Relaxed structures: K2WO4

In K2WO4, one W atom in 4 was replaced by V or Mo. All runs used one cell of 28 atoms, in which the atoms and the lattice relaxed.

K2WO4 (P-1), relaxed in PBEsol (VASP):
{"group": "P-1", "cell": {"a": 6.108, "b": 6.885, "c": 7.53, "alpha": 113.07, "beta": 90.02, "gamma": 116.33}, "sites": [["K", "2i", 0.156, 0.312, 0.7482], ["K", "2i", 0.4914, 0.9829, 0.7663], ["O", "2i", 0.0867, 0.174, 0.3622], ["O", "2i", 0.0974, 0.7161, 0.9264], ["O", "2i", 0.3341, 0.6685, 0.3857], ["O", "2i", 0.3816, 0.284, 0.074], ["W", "2i", 0.1755, 0.3511, 0.2262]]}

V substituting for W in K2WO4 (P-1), 1 in 4, spin-polarized, relaxed in PBEsol (VASP):
28
Lattice="-6.1336 -3.0493 0.0223 -2.8589 3.0424 -6.7391 3.2681 -6.0923 -6.7652" pbc="T T T"
W -4.314 -6.12 -11.952
K -2.303 -3.043 -11.869
O 0.3 -3.085 -11.022
O -2.853 -6.14 -10.91
O -5.735 -3.033 -9.337
O -2.768 -3.061 -9.221
K -0.135 -3.084 -8.439
K -2.228 -6.135 -8.323
W -4.291 -3.051 -8.272
K -2.233 0.038 -8.34
O 1.8 -4.684 -7.307
O -4.333 1.631 -7.278
O -4.375 -4.518 -7.244
O -4.358 -1.59 -7.234
O -1.369 -1.572 -6.266
O -1.383 -7.686 -6.229
O -1.384 -4.496 -6.245
O -7.517 -1.484 -6.225
K -3.521 -6.095 -5.17
W -1.449 -3.024 -5.223
K -3.503 -0.01 -5.137
K -5.604 -3.055 -4.993
O -2.973 -2.995 -4.274
O 0.008 -3.017 -4.177
O -2.796 -0.003 -2.506
O -6.053 -3.053 -2.365
K -3.393 -3.022 -1.673
V -1.382 -0.002 -1.516

Mo substituting for W in K2WO4 (P-1), 1 in 4, relaxed in PBEsol (VASP):
28
Lattice="-6.165 -3.048 0.0092 -2.8899 3.0448 -6.7614 3.2751 -6.0992 -6.7765" pbc="T T T"
W -4.352 -6.105 -12
K -2.357 -3.053 -11.839
O 0.275 -3.056 -11.084
O -2.914 -6.106 -10.926
O -5.753 -3.049 -9.37
O -2.78 -3.057 -9.221
K -0.143 -3.064 -8.474
K -2.237 -6.108 -8.348
W -4.317 -3.051 -8.294
K -2.234 0.009 -8.35
O 1.768 -4.651 -7.282
O -4.403 -4.513 -7.26
O -4.398 -1.586 -7.263
O -4.395 1.598 -7.261
O -1.377 -7.687 -6.271
O -1.385 -4.513 -6.267
O -1.384 -1.588 -6.274
O -7.544 -1.468 -6.255
K -3.548 -6.102 -5.182
W -1.469 -3.048 -5.239
K -3.545 -0.004 -5.174
K -5.64 -3.055 -5.049
O -3.006 -3.042 -4.312
O -0.03 -3.043 -4.165
O -2.845 -0.007 -2.589
O -6.067 -3.051 -2.429
K -3.413 -3.032 -1.698
Mo -1.424 -0.002 -1.524
